Relaxed structures: Te

In pure Te, every Te atom was replaced by S or Se. Each began in the structure of Te, and the atoms and the lattice relaxed within its symmetry.

Te (Pm-3m), relaxed in SCAN (VASP):
{"group": "Pm-3m", "cell": {"a": 3.156}, "sites": [["Te", "1b", 0.5, 0.5, 0.5]]}

S (Pm-3m), relaxed in SCAN (VASP):
{"group": "Pm-3m", "cell": {"a": 2.571}, "sites": [["S", "1b", 0.5, 0.5, 0.5]]}

Se (Pm-3m), relaxed in SCAN (VASP):
{"group": "Pm-3m", "cell": {"a": 2.807}, "sites": [["Se", "1b", 0.5, 0.5, 0.5]]}
